Relaxed structures: K2CdSnS4

A uniaxial stress strained K2CdSnS4 along [010]. Positive strain is tensile. Indices refer to the conventional cell of the ordered crystal (C2). The atoms and the rest of the lattice relaxed, so that the only stress is the imposed one.

K2CdSnS4 (C2), relaxed in AM05 (VASP):
{"group": "C2", "cell": {"a": 9.598, "b": 9.158, "c": 7.143, "beta": 132.0}, "sites": [["Cd", "2a", 0, 0.5474, 0], ["K", "2a", 0, 0.001, 0], ["K", "2b", 0, 0.7644, 0.5], ["S", "4c", 0.1751, 0.4516, 0.4374], ["S", "4c", 0.2265, 0.1865, 0.9007], ["Sn", "2b", 0, 0.3059, 0.5]]}

K2CdSnS4 (C2), relaxed in r2SCAN+D3(BJ)-ATM (our DFT code):
{"group": "C2", "cell": {"a": 9.579, "b": 8.707, "c": 7.175, "beta": 131.77}, "sites": [["Cd", "2a", 0, 0.5382, 0], ["K", "2a", 0, 0.9909, 0], ["K", "2b", 0, 0.775, 0.5], ["S", "4c", 0.1782, 0.4589, 0.4438], ["S", "4c", 0.2233, 0.1843, 0.9017], ["Sn", "2b", 0, 0.3045, 0.5]]}

K2CdSnS4 (C2), -0.8% uniaxial strain along [010], relaxed in r2SCAN (our DFT code):
{"group": "C2", "cell": {"a": 9.661, "b": 8.836, "c": 7.208, "beta": 131.99}, "sites": [["Cd", "2a", 0, 0.541, 0], ["K", "2a", 0, 0.995, 0], ["K", "2b", 0, 0.7731, 0.5], ["S", "4c", 0.1759, 0.4564, 0.4418], ["S", "4c", 0.2242, 0.1841, 0.9], ["Sn", "2b", 0, 0.3048, 0.5]]}

K2CdSnS4 (C2), -0.8% uniaxial strain along [010], relaxed in PBEsol (our DFT code):
{"group": "C2", "cell": {"a": 9.54, "b": 8.787, "c": 7.144, "beta": 131.82}, "sites": [["Cd", "2a", 0, 0.542, 0], ["K", "2a", 0, 0.9931, 0], ["K", "2b", 0, 0.7705, 0.5], ["S", "4c", 0.1784, 0.4576, 0.4415], ["S", "4c", 0.2254, 0.1846, 0.9038], ["Sn", "2b", 0, 0.3048, 0.5]]}

K2CdSnS4 (C2), -0.8% uniaxial strain along [010], relaxed in AM05 (VASP):
{"group": "C2", "cell": {"a": 9.636, "b": 9.089, "c": 7.161, "beta": 132.11}, "sites": [["Cd", "2a", 0, 0.547, 0], ["K", "2a", 0, 0.0011, 0], ["K", "2b", 0, 0.7663, 0.5], ["S", "4c", 0.1747, 0.452, 0.4378], ["S", "4c", 0.2264, 0.1854, 0.9004], ["Sn", "2b", 0, 0.3056, 0.5]]}

K2CdSnS4 (C2), +0.8% uniaxial strain along [010], relaxed in r2SCAN (our DFT code):
{"group": "C2", "cell": {"a": 9.57, "b": 8.979, "c": 7.168, "beta": 131.7}, "sites": [["Cd", "2a", 0, 0.5423, 0], ["K", "2a", 0, 0.9945, 0], ["K", "2b", 0, 0.7674, 0.5], ["S", "4c", 0.1771, 0.4554, 0.441], ["S", "4c", 0.2246, 0.1873, 0.9009], ["Sn", "2b", 0, 0.3054, 0.5]]}

K2CdSnS4 (C2), +0.8% uniaxial strain along [010], relaxed in PBEsol (our DFT code):
{"group": "C2", "cell": {"a": 9.452, "b": 8.929, "c": 7.104, "beta": 131.53}, "sites": [["Cd", "2a", 0, 0.5433, 0], ["K", "2a", 0, 0.9928, 0], ["K", "2b", 0, 0.7652, 0.5], ["S", "4c", 0.1795, 0.4566, 0.4407], ["S", "4c", 0.2258, 0.1875, 0.9046], ["Sn", "2b", 0, 0.3053, 0.5]]}

K2CdSnS4 (C2), +0.8% uniaxial strain along [010], relaxed in AM05 (VASP):
{"group": "C2", "cell": {"a": 9.554, "b": 9.235, "c": 7.123, "beta": 131.87}, "sites": [["Cd", "2a", 0, 0.5478, 0], ["K", "2a", 0, 0.0007, 0], ["K", "2b", 0, 0.7621, 0.5], ["S", "4c", 0.1756, 0.4512, 0.437], ["S", "4c", 0.2268, 0.1879, 0.9009], ["Sn", "2b", 0, 0.3062, 0.5]]}

K2CdSnS4 (C2), +1.6% uniaxial strain along [010], relaxed in r2SCAN (our DFT code):
{"group": "C2", "cell": {"a": 9.525, "b": 9.05, "c": 7.148, "beta": 131.55}, "sites": [["Cd", "2a", 0, 0.5429, 0], ["K", "2a", 0, 0.9943, 0], ["K", "2b", 0, 0.7648, 0.5], ["S", "4c", 0.1777, 0.4549, 0.4406], ["S", "4c", 0.2248, 0.1887, 0.9013], ["Sn", "2b", 0, 0.3057, 0.5]]}

K2CdSnS4 (C2), +1.6% uniaxial strain along [010], relaxed in PBEsol (our DFT code):
{"group": "C2", "cell": {"a": 9.409, "b": 8.999, "c": 7.085, "beta": 131.38}, "sites": [["Cd", "2a", 0, 0.5439, 0], ["K", "2a", 0, 0.9926, 0], ["K", "2b", 0, 0.7627, 0.5], ["S", "4c", 0.18, 0.4561, 0.4403], ["S", "4c", 0.2259, 0.1889, 0.9049], ["Sn", "2b", 0, 0.3056, 0.5]]}

K2CdSnS4 (C2), +1.6% uniaxial strain along [010], relaxed in AM05 (VASP):
{"group": "C2", "cell": {"a": 9.517, "b": 9.309, "c": 7.103, "beta": 131.75}, "sites": [["Cd", "2a", 0, 0.5484, 0], ["K", "2a", 0, 0.0005, 0], ["K", "2b", 0, 0.7601, 0.5], ["S", "4c", 0.176, 0.4507, 0.4366], ["S", "4c", 0.2268, 0.1889, 0.9012], ["Sn", "2b", 0, 0.3065, 0.5]]}

K2CdSnS4 (C2), +1.6% uniaxial strain along [010], relaxed in r2SCAN+D3(BJ)-ATM (our DFT code):
{"group": "C2", "cell": {"a": 9.488, "b": 8.841, "c": 7.138, "beta": 131.47}, "sites": [["Cd", "2a", 0, 0.5396, 0], ["K", "2a", 0, 0.9906, 0], ["K", "2b", 0, 0.7692, 0.5], ["S", "4c", 0.1794, 0.4578, 0.4431], ["S", "4c", 0.2237, 0.1874, 0.9027], ["Sn", "2b", 0, 0.305, 0.5]]}

K2CdSnS4 (C2), +1.6% uniaxial strain along [010], other dimensions held, relaxed in r2SCAN (our DFT code):
{"group": "C2", "cell": {"a": 9.615, "b": 9.05, "c": 7.188, "beta": 131.84}, "sites": [["Cd", "2a", 0, 0.5435, 0], ["K", "2a", 0, 0.9965, 0], ["K", "2b", 0, 0.7667, 0.5], ["S", "4c", 0.1758, 0.4542, 0.4399], ["S", "4c", 0.225, 0.1871, 0.8999], ["Sn", "2b", 0, 0.3056, 0.5]]}

K2CdSnS4 (C2), +1.6% uniaxial strain along [010], other dimensions held, relaxed in PBEsol (our DFT code):
{"group": "C2", "cell": {"a": 9.495, "b": 8.999, "c": 7.124, "beta": 131.67}, "sites": [["Cd", "2a", 0, 0.5445, 0], ["K", "2a", 0, 0.9948, 0], ["K", "2b", 0, 0.7646, 0.5], ["S", "4c", 0.1782, 0.4554, 0.4397], ["S", "4c", 0.2262, 0.1873, 0.9035], ["Sn", "2b", 0, 0.3056, 0.5]]}

K2CdSnS4 (C2), +1.6% uniaxial strain along [010], other dimensions held, relaxed in AM05 (VASP):
{"group": "C2", "cell": {"a": 9.593, "b": 9.309, "c": 7.142, "beta": 131.98}, "sites": [["Cd", "2a", 0, 0.5486, 0], ["K", "2a", 0, 0.0023, 0], ["K", "2b", 0, 0.7616, 0.5], ["S", "4c", 0.1743, 0.4503, 0.4359], ["S", "4c", 0.227, 0.1877, 0.8998], ["Sn", "2b", 0, 0.3064, 0.5]]}
